Relaxed structures: GaAlAsSb

In GaAlAsSb, every Ga atom was replaced by B or In. Each began in the structure of GaAlAsSb, and the atoms and the lattice relaxed within its symmetry.

InAlAsSb (R3m), held on the lattice of GaAlAsSb, relaxed in PBE (VASP):
{"group": "R3m", "cell": {"a": 4.247, "c": 20.774}, "sites": [["Al", "3a", 0, 0, 0.5046], ["As", "3a", 0, 0, 0.6206], ["In", "3a", 0, 0, 0.9958], ["Sb", "3a", 0, 0, 0.129]]}
